Orthorhombic Y2Au2In from first principles

This crystal was modelled from Y2Cu2Ga (Cmmm) by replacing Cu by Au, then replacing Ga by In.

r2SCAN: meta-GGA DFT, gave the structure
HSE06: hybrid DFT, relaxed for itself
PBEsol: plane-wave DFT, relaxed for itself
PET-MAD-S 1.6: machine-learned potential, relaxed for itself

Computing times, on virtual CPUs of a shared AMD EPYC server
Method | k-points | One run
r2SCAN | 9×9×11 | 69 s on 1 CPU
PBEsol | 9×9×11 | 52 s on 1 CPU
r2SCAN+SOC | 9×9×11 | 86 s on 2 CPUs
HSE06 | 7×7×9 | 39 s on 6 CPUs
PET-MAD-S 1.6 | n/a | under 1 s on 1 CPU
One run is the wall time to compute the 5-atom cell from scratch, at fixed geometry with those k-points, plus any analysis of its bands, orbitals and charges, which differs between methods.

HSE06 tends to make a metal's bands too wide and its moments too large, so a GGA is often nearer to measurement. The density of states is a broadened average over interpolated bands, and can be 20% or more from the value at the Fermi level itself.

The crystal is orthorhombic (Cmmm). Its primitive cell in extended XYZ format, in Å:
5
Lattice="2.2767 -7.2535 0 2.2767 7.2535 0 0 0 3.5689" pbc="T T T"
Au 2.277 -2.821 1.784
Au 2.277 2.821 1.784
In 2.277 0 1.784
Y 2.277 -5.381 0
Y 2.277 5.381 0

Property | r2SCAN | HSE06 | PBEsol | PET-MAD-S 1.6
Formation energy (eV/atom) | −0.870 | −0.835 | −0.797 | −0.869
Volume per atom (Å³) | 23.58 | 23.62 | 22.87 | 23.65
Bulk modulus (GPa) | n/a | 75 | 79 | 77
Density of states at E_F (states/eV per atom) | 0.56 | 0.46 | 0.64 | n/a
Shear modulus (GPa) | n/a | n/a | 32 | 37
Debye temperature from elasticity (K) | n/a | n/a | 212 | 227
Highest phonon at Γ (cm⁻¹) | 153 | 150 | 158 | 164

It has no band gap in r2SCAN. It has none in HSE06 either.

At 0 K, r2SCAN finds no imaginary vibration at the zone centre.